Computed properties of K2TiAs2 (Ibam)

K2TiAs2 was built from K2GeAs2 (Ibam) by replacing Ge by Ti.

Method
The DFT code relaxed the cell in PBE, with the DFT code's soft PAW datasets, plane waves to 420 eV, Gaussian smearing of 0.02 eV. A copy was also relaxed with the machine-learned potential PET-OMAD-S and r2SCAN.

Computing times, on virtual CPUs of a shared Intel Xeon (Granite Rapids) server
Method | k-points | Work | Runs | Total CPU time
PBE | 5×5×5 | 4 cells of 10 atoms, relaxed, some with phonons and elastic constants | 83 | 91 min
r2SCAN | 5×5×5 | 4 cells of 10 atoms, relaxed, with phonons | 66 | 2.3 h
PET-OMAD-S | n/a | 4 cells of 10 atoms, relaxed, some with phonons and elastic constants | 130 | 1 min
This crystal was computed as one of a series. A total includes any relaxation, mostly from another method's geometry, and further runs for band edges, spin states, other properties or references, whose cells and meshes can differ.

Structure
The crystal is orthorhombic (Ibam). Its primitive cell in extended XYZ format, in Å:
10
Lattice="-3.6385 6.7444 3.2739 3.6385 -6.7444 3.2739 3.6385 6.7444 -3.2739" pbc="T T T"
K 1.115 2.038 3.274
K 2.523 4.707 0
K -2.523 4.707 3.274
K 6.162 2.038 0
Ti 3.639 0 1.637
Ti 0 6.744 1.637
As 1.323 5.418 3.274
As 2.316 1.326 0
As 1.323 8.07 0
As 2.316 -1.326 3.274

Properties
Property | PBE | PET-OMAD-S | r2SCAN
Band gap (eV) | 0.34 | n/a | 0.56
Formation energy (eV/atom) | −0.655 | −0.622 | n/a
Volume per atom (Å³) | 32.14 | 30.68 | 31.43
Bulk modulus (GPa) | 22 | 23 | n/a
Harmonic-mean electron mass (m_e) | 1.795 | n/a | n/a
Shear modulus (GPa) | 9 | 9 | n/a
Debye temperature from elasticity (K) | 186 | 189 | n/a
Highest TO phonon at Γ (cm⁻¹) | 360 | 373 | 377

In PBE the gap is direct; the valence edge is mainly As p; the conduction edge is mainly Ti d.

Stability
At 0 K, PBE finds no imaginary vibration at the zone centre.